Relaxed structures: In5AlAs4Sb2

One point defect at a time was put into In5AlAs4Sb2: In-on-As antisite (site 2 of 4); In vacancy (site 2 of 5); F interstitial. The perfect cell has 36 atoms. Its lattice was held, and the atoms relaxed.

In5AlAs4Sb2 (P3m1), relaxed in r2SCAN:
{"group": "P3m1", "cell": {"a": 4.362, "c": 21.634}, "sites": [["Al", "1a", 0, 0, 0.1739], ["As", "1a", 0, 0, 0.2879], ["As", "1a", 0, 0, 0.6139], ["As", "1c", "2/3", "1/3", 0.1422], ["As", "1c", "2/3", "1/3", 0.451], ["In", "1a", 0, 0, 0.4909], ["In", "1a", 0, 0, 0.8372], ["In", "1c", "2/3", "1/3", 0.0197], ["In", "1c", "2/3", "1/3", 0.3284], ["In", "1c", "2/3", "1/3", 0.6536], ["Sb", "1a", 0, 0, 0.9671], ["Sb", "1c", "2/3", "1/3", 0.7851]]}

In5AlAs4Sb2 (P3m1), relaxed in PBEsol:
{"group": "P3m1", "cell": {"a": 4.347, "c": 21.501}, "sites": [["Al", "1a", 0, 0, 0.1739], ["As", "1a", 0, 0, 0.2886], ["As", "1a", 0, 0, 0.6137], ["As", "1c", "2/3", "1/3", 0.143], ["As", "1c", "2/3", "1/3", 0.451], ["In", "1a", 0, 0, 0.4901], ["In", "1a", 0, 0, 0.8373], ["In", "1c", "2/3", "1/3", 0.0207], ["In", "1c", "2/3", "1/3", 0.3281], ["In", "1c", "2/3", "1/3", 0.6525], ["Sb", "1a", 0, 0, 0.9673], ["Sb", "1c", "2/3", "1/3", 0.7846]]}

A neutral In-on-As antisite (site 2 of 4) in In5AlAs4Sb2 (P3m1), 36-atom cell, spin-polarized, relaxed in r2SCAN:
{"group": "P31m", "cell": {"a": 7.554, "c": 21.634}, "sites": [["Al", "3c", 0, 0.6446, 0.824], ["As", "1a", 0, 0, 0.5509], ["As", "2b", "1/3", "2/3", 0.5459], ["As", "2b", "1/3", "2/3", 0.8586], ["As", "3c", 0, 0.6605, 0.7099], ["As", "3c", 0, 0.6692, 0.3862], ["In", "1a", 0, 0, 0.3443], ["In", "1a", 0, 0, 0.6743], ["In", "1a", 0, 0, 0.8551], ["In", "1a", 0, 0, 0.9817], ["In", "2b", "1/3", "2/3", 0.3486], ["In", "2b", "1/3", "2/3", 0.6678], ["In", "2b", "1/3", "2/3", 0.9812], ["In", "3c", 0, 0.6617, 0.1645], ["In", "3c", 0, 0.6701, 0.5086], ["Sb", "1a", 0, 0, 0.2136], ["Sb", "2b", "1/3", "2/3", 0.2181], ["Sb", "3c", 0, 0.6659, 0.0357]]}

A neutral In-on-As antisite (site 2 of 4) in In5AlAs4Sb2 (P3m1), 36-atom cell, spin-polarized, relaxed in PBEsol:
{"group": "P31m", "cell": {"a": 7.53, "c": 21.501}, "sites": [["Al", "3c", 0, 0.6446, 0.8243], ["As", "1a", 0, 0, 0.5515], ["As", "2b", "1/3", "2/3", 0.5456], ["As", "2b", "1/3", "2/3", 0.8588], ["As", "3c", 0, 0.6601, 0.7096], ["As", "3c", 0, 0.6696, 0.3863], ["In", "1a", 0, 0, 0.3446], ["In", "1a", 0, 0, 0.6752], ["In", "1a", 0, 0, 0.8528], ["In", "1a", 0, 0, 0.9792], ["In", "2b", "1/3", "2/3", 0.3497], ["In", "2b", "1/3", "2/3", 0.6677], ["In", "2b", "1/3", "2/3", 0.9814], ["In", "3c", 0, 0.6612, 0.1643], ["In", "3c", 0, 0.6707, 0.509], ["Sb", "1a", 0, 0, 0.2135], ["Sb", "2b", "1/3", "2/3", 0.2187], ["Sb", "3c", 0, 0.6679, 0.0354]]}

A neutral In vacancy (site 2 of 5) in In5AlAs4Sb2 (P3m1), 36-atom cell, spin-polarized, relaxed in r2SCAN:
{"group": "P31m", "cell": {"a": 7.554, "c": 21.634}, "sites": [["Al", "1a", 0, 0, 0.8234], ["Al", "2b", "1/3", "2/3", 0.8223], ["As", "1a", 0, 0, 0.4044], ["As", "1a", 0, 0, 0.7101], ["As", "2b", "1/3", "2/3", 0.3867], ["As", "2b", "1/3", "2/3", 0.7086], ["As", "3c", 0, 0.317, 0.5438], ["As", "3c", 0, 0.3343, 0.856], ["In", "1a", 0, 0, 0.1619], ["In", "2b", "1/3", "2/3", 0.1662], ["In", "2b", "1/3", "2/3", 0.5105], ["In", "3c", 0, 0.32, 0.3536], ["In", "3c", 0, 0.3315, 0.6656], ["In", "3c", 0, 0.3359, 0.9783], ["Sb", "1a", 0, 0, 0.0314], ["Sb", "2b", "1/3", "2/3", 0.0345], ["Sb", "3c", 0, 0.3291, 0.219]]}

A neutral In vacancy (site 2 of 5) in In5AlAs4Sb2 (P3m1), 36-atom cell, spin-polarized, relaxed in PBEsol (doubtful):
{"group": "P31m", "cell": {"a": 7.53, "c": 21.501}, "sites": [["Al", "1a", 0, 0, 0.8232], ["Al", "2b", "1/3", "2/3", 0.821], ["As", "1a", 0, 0, 0.4118], ["As", "1a", 0, 0, 0.7094], ["As", "2b", "1/3", "2/3", 0.388], ["As", "2b", "1/3", "2/3", 0.7065], ["As", "3c", 0, 0.3013, 0.5411], ["As", "3c", 0, 0.3347, 0.8549], ["In", "1a", 0, 0, 0.1614], ["In", "2b", "1/3", "2/3", 0.1674], ["In", "2b", "1/3", "2/3", 0.5128], ["In", "3c", 0, 0.3155, 0.3559], ["In", "3c", 0, 0.3304, 0.6631], ["In", "3c", 0, 0.3373, 0.9775], ["Sb", "1a", 0, 0, 0.0305], ["Sb", "2b", "1/3", "2/3", 0.035], ["Sb", "3c", 0, 0.3275, 0.2206]]}

A neutral F interstitial in In5AlAs4Sb2 (P3m1), 36-atom cell, relaxed in r2SCAN:
{"group": "P31m", "cell": {"a": 7.554, "c": 21.634}, "sites": [["Al", "3c", 0, 0.3335, 0.8243], ["As", "3c", 0, 0.3339, 0.7112], ["As", "3c", 0, 0.3566, 0.3867], ["As", "3c", 0, 0.6666, 0.8562], ["As", "3c", 0, 0.6681, 0.5488], ["F", "1a", 0, 0, 0.3065], ["In", "3c", 0, 0.327, 0.1629], ["In", "3c", 0, 0.3351, 0.508], ["In", "3c", 0, "2/3", 0.9779], ["In", "3c", 0, 0.6675, 0.6703], ["In", "3c", 0, 0.7045, 0.347], ["Sb", "3c", 0, 0.333, 0.0321], ["Sb", "3c", 0, 0.6601, 0.2152]]}

A neutral F interstitial in In5AlAs4Sb2 (P3m1), 36-atom cell, relaxed in PBEsol:
{"group": "P31m", "cell": {"a": 7.53, "c": 21.501}, "sites": [["Al", "3c", 0, 0.3334, 0.8251], ["As", "3c", 0, 0.3339, 0.7112], ["As", "3c", 0, 0.3571, 0.3863], ["As", "3c", 0, 0.6667, 0.8559], ["As", "3c", 0, 0.6678, 0.5486], ["F", "1a", 0, 0, 0.3046], ["In", "3c", 0, 0.3262, 0.163], ["In", "3c", 0, 0.3347, 0.5081], ["In", "3c", 0, 0.6672, 0.9779], ["In", "3c", 0, 0.6676, 0.6706], ["In", "3c", 0, 0.7041, 0.347], ["Sb", "3c", 0, 0.3334, 0.0322], ["Sb", "3c", 0, 0.6595, 0.2153]]}
